Crystal record: Ba3In2Zn (P4/mmm)

This crystal was built from Ba3Mg2Zn (P4/mmm) by replacing Mg by In.

How was it computed?
We optimised the atoms and lattice with plane-wave r2SCAN, keeping the symmetry. For comparison we relaxed it with the hybrid HSE06.

Computing times, on virtual CPUs of a shared AMD EPYC server
Method | k-points | One run
r2SCAN | 10×10×3 | 41 s on 1 CPU
r2SCAN+D4 | 10×10×3 | 28 s on 1 CPU
HSE06 | 8×8×3 | 33 s on 6 CPUs
HISS+SOC | 8×8×3 | 1.8 min on 16 CPUs
One run is the wall time to compute the 6-atom cell from scratch, at fixed geometry with those k-points, plus any analysis of its bands, orbitals and charges, which differs between methods.

A machine-learned potential finds that this structure, once disturbed, distorts and gains at least 6 meV per atom. The plasma energy is the unscreened one, from the bands' slopes on the Fermi surface, which was sampled on a fine grid of its own, and not on the k-mesh. It is not the plasmon's energy, which is shifted by transitions between bands. Among metals that have been measured, Drude fits to optical data mostly come within 10% of such values for simple and noble metals. They are up to about 40% lower for transition metals and their compounds, and lower still for strongly correlated ones. The mean over directions is a root mean square. The product ρλ of resistivity and mean free path follows from the Fermi surface alone, which was sampled on a fine grid of its own, and not on the k-mesh. It assumes one mean free path λ for all electrons, and gives neither ρ nor λ by itself. The smaller it is, the less resistivity a thin film's or wire's surfaces add. As a guide to real films it is rough: among metals that have been measured, fits to resistivity against thickness match it for some, and are larger for most, at times tenfold. The mean over directions is a harmonic one. HSE06 tends to make a metal's bands too wide and its moments too large, so a GGA is often nearer to measurement. A review of the runs doubts the resistivity times mean free path, ρλ (mean over directions) from r2SCAN, as the cell may not be fully relaxed.

Where are the atoms?
The crystal is tetragonal (P4/mmm). Its primitive cell in extended XYZ format, in Å:
6
Lattice="4.1183 0 0 0 4.1183 0 0 0 13.1313" pbc="T T T"
In 2.059 2.059 2.292
In 2.059 2.059 10.84
Zn 2.059 2.059 6.566
Ba 0 0 0
Ba 0 0 4.519
Ba 0 0 8.612

What does the calculation predict?
Property | r2SCAN | HSE06
Formation energy (eV/atom) | −0.390 | −0.339
Volume per atom (Å³) | 37.12 | 37.88
Drude plasma energy (mean over directions), in eV | 3.95 | n/a
Resistivity times mean free path, ρλ (mean over directions), in 10⁻¹⁶ Ω m² | 17.1 | n/a

It has no band gap in r2SCAN. It has none in HSE06 or HISS+SOC either.

What is known of its stability?
At 0 K, PBEsol in a DFT program finds no imaginary vibration at the zone centre, though the machine-learned potential PET-OMAD-S finds it unstable, with imaginary vibration in a supercell of 24 atoms (down to 46i cm⁻¹).